Relaxed structures: CaZnTi2O6

In CaZnTi2O6, every Ti atom was replaced by Ge, Zr or Hf. Each began in the structure of CaZnTi2O6, and the atoms and the lattice relaxed within its symmetry.

CaZnGe2O6 (P4/mmm), unstable to distortion according to a learned potential, relaxed in PBEsol (VASP):
{"group": "P4/mmm", "cell": {"a": 3.716, "c": 7.395}, "sites": [["Ca", "1c", 0.5, 0.5, 0], ["Ge", "2g", 0, 0, 0.254], ["O", "1a", 0, 0, 0], ["O", "1b", 0, 0, 0.5], ["O", "4i", 0, 0.5, 0.2556], ["Zn", "1d", 0.5, 0.5, 0.5]]}

CaZnGe2O6 (P4/mmm), held on the lattice of CaZnTi2O6, relaxed in PBEsol (VASP):
{"group": "P4/mmm", "cell": {"a": 3.824, "c": 7.631}, "sites": [["Ca", "1c", 0.5, 0.5, 0], ["Ge", "2g", 0, 0, 0.2554], ["O", "1a", 0, 0, 0], ["O", "1b", 0, 0, 0.5], ["O", "4i", 0, 0.5, 0.2568], ["Zn", "1d", 0.5, 0.5, 0.5]]}
